Relaxed structures: Ti2Pt2NiCuAl2

Hydrostatic pressure was applied to Ti2Pt2NiCuAl2. The atoms and the lattice relaxed at each pressure.

Ti2Pt2NiCuAl2 (P-4m2), at 2.5 GPa, relaxed in PBEsol:
{"group": "P-4m2", "cell": {"a": 4.272, "c": 6.028}, "sites": [["Al", "2g", 0, 0.5, 0.7508], ["Cu", "1c", 0.5, 0.5, 0.5], ["Ni", "1a", 0, 0, 0], ["Pt", "1b", 0.5, 0.5, 0], ["Pt", "1d", 0, 0, 0.5], ["Ti", "2g", 0, 0.5, 0.245]]}

Ti2Pt2NiCuAl2 (P-4m2), at 2.5 GPa, relaxed in r2SCAN:
{"group": "P-4m2", "cell": {"a": 4.291, "c": 6.047}, "sites": [["Al", "2g", 0, 0.5, 0.7508], ["Cu", "1c", 0.5, 0.5, 0.5], ["Ni", "1a", 0, 0, 0], ["Pt", "1b", 0.5, 0.5, 0], ["Pt", "1d", 0, 0, 0.5], ["Ti", "2g", 0, 0.5, 0.2451]]}

Ti2Pt2NiCuAl2 (P-4m2), at 5 GPa, relaxed in PBEsol:
{"group": "P-4m2", "cell": {"a": 4.255, "c": 6.002}, "sites": [["Al", "2g", 0, 0.5, 0.7508], ["Cu", "1c", 0.5, 0.5, 0.5], ["Ni", "1a", 0, 0, 0], ["Pt", "1b", 0.5, 0.5, 0], ["Pt", "1d", 0, 0, 0.5], ["Ti", "2g", 0, 0.5, 0.2451]]}

Ti2Pt2NiCuAl2 (P-4m2), at 5 GPa, relaxed in r2SCAN:
{"group": "P-4m2", "cell": {"a": 4.273, "c": 6.021}, "sites": [["Al", "2g", 0, 0.5, 0.7508], ["Cu", "1c", 0.5, 0.5, 0.5], ["Ni", "1a", 0, 0, 0], ["Pt", "1b", 0.5, 0.5, 0], ["Pt", "1d", 0, 0, 0.5], ["Ti", "2g", 0, 0.5, 0.2452]]}

Ti2Pt2NiCuAl2 (P-4m2), at 10 GPa, relaxed in PBEsol:
{"group": "P-4m2", "cell": {"a": 4.223, "c": 5.956}, "sites": [["Al", "2g", 0, 0.5, 0.7508], ["Cu", "1c", 0.5, 0.5, 0.5], ["Ni", "1a", 0, 0, 0], ["Pt", "1b", 0.5, 0.5, 0], ["Pt", "1d", 0, 0, 0.5], ["Ti", "2g", 0, 0.5, 0.2454]]}

Ti2Pt2NiCuAl2 (P-4m2), at 10 GPa, relaxed in r2SCAN:
{"group": "P-4m2", "cell": {"a": 4.241, "c": 5.975}, "sites": [["Al", "2g", 0, 0.5, 0.7508], ["Cu", "1c", 0.5, 0.5, 0.5], ["Ni", "1a", 0, 0, 0], ["Pt", "1b", 0.5, 0.5, 0], ["Pt", "1d", 0, 0, 0.5], ["Ti", "2g", 0, 0.5, 0.2455]]}

Ti2Pt2NiCuAl2 (P-4m2), at 10 GPa, relaxed in HSE06:
{"group": "P-4m2", "cell": {"a": 4.226, "c": 6.001}, "sites": [["Al", "2g", 0, 0.5, 0.7514], ["Cu", "1c", 0.5, 0.5, 0.5], ["Ni", "1a", 0, 0, 0], ["Pt", "1b", 0.5, 0.5, 0], ["Pt", "1d", 0, 0, 0.5], ["Ti", "2g", 0, 0.5, 0.2449]]}
